AgCoTi2F11 (C2/m)

The starting structure is that of NaHf2VF11 (C2/m), with V replaced by Co, Hf replaced by Ti, and Na replaced by Ag.

Method
VASP relaxed the atoms and the lattice in PBE+U, with PBE PAW potentials (F, Ti_pv, Co, Ag), a 520 eV cutoff, Gaussian smearing of 0.05 eV, U = 3.32 eV on Co d and 5×5×4 k-points along the computed cell's own vectors. r2SCAN was run once at that geometry, with no U, from the same starting spins. The spins are collinear and spin–orbit coupling is left out, so no moment has an orbital part. An atom's moment is the part within a sphere round it, so the atoms' moments needn't add up to the cell's. In a test, such moments on V to Ni lay typically 0.2 to 0.4 μB from measured ordered moments.

Computing times, on virtual CPUs of a shared server
Method | k-points | Work | Runs | Total CPU time
PBE+U (VASP) | 5×5×4 | 1 cell of 15 atoms, relaxed | 4 | 2 h
r2SCAN (VASP) | 5×5×4 | 1 cell of 15 atoms, fixed geometry | 1 | 2 h
A total includes any relaxation, mostly from another method's geometry, and further runs for band edges, spin states, other properties or references, whose cells and meshes can differ.

The PBE+U formation energy is against the pure elements, each relaxed by the same method but with no U on Co. It includes the fitted corrections of Wang et al. (2021) that the Materials Project uses: −0.462 eV for each F and −1.638 eV for each Co. In a test on known compounds, such values lay typically 0.05 eV per atom from measured enthalpies, and over 0.18 in one case of ten. It doesn't show whether the crystal is stable against other compounds.

Structure
The crystal is monoclinic, C2/m (No. 12), with a = 9.030 Å, b = 6.730 Å, c = 7.467 Å, β = 115.1°. These and the sites are of the conventional cell, and the computed one has 15 atoms.

Element | Site | Position | Spin moment in PBE+U (μB) | Spin moment in r2SCAN (μB)
F | 8j | 0.0220, 0.2168, 0.3142 | 0.02 | 0.03
F | 2d | 0, 1/2, 1/2 | 0.00 | 0.00
F | 4g | 0, 0.3366, 0 | 0.00 | 0.00
F | 4i | 0.2546, 0, 0.6578 | 0.02 | 0.02
F | 4i | 0.2918, 0, 0.1215 | 0.00 | 0.00
Ti | 4i | 0.5131, 0, 0.2419 | 0.02 | 0.01
Co | 2c | 0, 0, 1/2 | 2.81 | 2.79
Ag | 2a | 0, 0, 0 | 0.00 | 0.00

Results
Property | Method and value
Net spin moment of the 15-atom cell | PBE+U gives 3.00 μB, r2SCAN gives 3.00 μB
Formation energy | PBE+U gives −3.099 eV/atom
Volume | PBE+U gives 13.69 Å³ per atom

In PBE+U the state given has parallel spins, and a gap at the computed k-points. Its spins started with sizes of 0.6 μB on Ti and 4 μB on Co. The crystal was relaxed from a start with parallel spins. No other order was tried, so the true one is left open. The relaxation kept the symmetry of the atoms and their starting spins. Any distortions of under 0.02 Å were then averaged out.